Relaxed structures: ZrPt3Se5Te3

Shear strain was applied to ZrPt3Se5Te3 between [11-20] and [1-100]. The strain is the decrease of the right angle between them, in hundredths of a radian. Only the atoms relaxed in the strained cells.

ZrPt3Se5Te3 (P3m1), +0.75% shear strain between [11-20] and [1-100], relaxed in r2SCAN+rVV10 (VASP):
12
Lattice="1.926 3.3216 0 1.9012 -3.3073 0 0 0 -22.333" pbc="T T T"
Pt 0.008 0 -21.979
Se 1.922 1.112 -20.734
Te 1.914 -1.098 -18.011
Pt 3.826 0.014 -16.586
Se 1.912 1.112 -15.286
Se 1.905 -1.098 -12.849
Pt 3.819 0.014 -11.604
Se 1.906 1.112 -10.348
Te 1.913 -1.098 -7.469
Zr 0.001 0 -5.62
Te 1.914 1.112 -3.769
Se 1.921 -1.098 -0.909

ZrPt3Se5Te3 (P3m1), +0.75% shear strain between [11-20] and [1-100], relaxed in rev-vdW-DF2 (VASP):
12
Lattice="1.9367 3.3401 0 1.9117 -3.3257 0 0 0 -21.7233" pbc="T T T"
Pt 0.007 0 -21.368
Se 1.931 1.118 -20.116
Te 1.923 -1.104 -17.59
Pt 3.846 0.014 -16.155
Se 1.922 1.118 -14.846
Se 1.918 -1.104 -12.535
Pt 3.843 0.014 -11.281
Se 1.919 1.118 -10.02
Te 1.925 -1.104 -7.311
Zr 0.001 0 -5.459
Te 1.926 1.118 -3.606
Se 1.93 -1.104 -0.916

ZrPt3Se5Te3 (P3m1), +1.5% shear strain between [11-20] and [1-100], relaxed in r2SCAN+rVV10 (VASP):
12
Lattice="1.9385 3.3288 0 1.8887 -3.3001 0 0 0 -22.333" pbc="T T T"
Pt 0.017 0.001 -21.979
Se 1.931 1.12 -20.733
Te 1.914 -1.091 -18.011
Pt 3.825 0.028 -16.586
Se 1.912 1.119 -15.286
Se 1.896 -1.091 -12.85
Pt 3.81 0.029 -11.605
Se 1.897 1.119 -10.349
Te 1.914 -1.09 -7.469
Zr 0.002 0 -5.62
Te 1.916 1.119 -3.769
Se 1.929 -1.09 -0.908

ZrPt3Se5Te3 (P3m1), +1.5% shear strain between [11-20] and [1-100], relaxed in rev-vdW-DF2 (VASP):
12
Lattice="1.9492 3.3473 0 1.8992 -3.3185 0 0 0 -21.7233" pbc="T T T"
Pt 0.014 0.001 -21.367
Se 1.939 1.126 -20.115
Te 1.922 -1.097 -17.59
Pt 3.844 0.029 -16.155
Se 1.92 1.125 -14.846
Se 1.912 -1.097 -12.536
Pt 3.837 0.028 -11.282
Se 1.913 1.125 -10.021
Te 1.925 -1.096 -7.31
Zr 0.002 0 -5.459
Te 1.927 1.126 -3.605
Se 1.937 -1.096 -0.915

ZrPt3Se5Te3 (P3m1), +2.25% shear strain between [11-20] and [1-100], relaxed in r2SCAN+rVV10 (VASP):
12
Lattice="1.9509 3.336 0 1.8763 -3.2929 0 0 0 -22.333" pbc="T T T"
Pt 0.025 0.002 -21.977
Se 1.939 1.128 -20.731
Te 1.914 -1.085 -18.012
Pt 3.824 0.041 -16.586
Se 1.91 1.125 -15.286
Se 1.887 -1.084 -12.852
Pt 3.802 0.043 -11.606
Se 1.889 1.126 -10.351
Te 1.915 -1.083 -7.469
Zr 0.004 0 -5.62
Te 1.918 1.127 -3.769
Se 1.936 -1.082 -0.906

ZrPt3Se5Te3 (P3m1), +2.25% shear strain between [11-20] and [1-100], relaxed in rev-vdW-DF2 (VASP):
12
Lattice="1.9617 3.3545 0 1.8867 -3.3112 0 0 0 -21.7233" pbc="T T T"
Pt 0.021 0.001 -21.366
Se 1.946 1.134 -20.114
Te 1.921 -1.09 -17.59
Pt 3.842 0.043 -16.155
Se 1.918 1.132 -14.846
Se 1.906 -1.091 -12.537
Pt 3.831 0.042 -11.283
Se 1.907 1.131 -10.022
Te 1.925 -1.089 -7.31
Zr 0.003 0 -5.459
Te 1.928 1.133 -3.605
Se 1.943 -1.088 -0.914
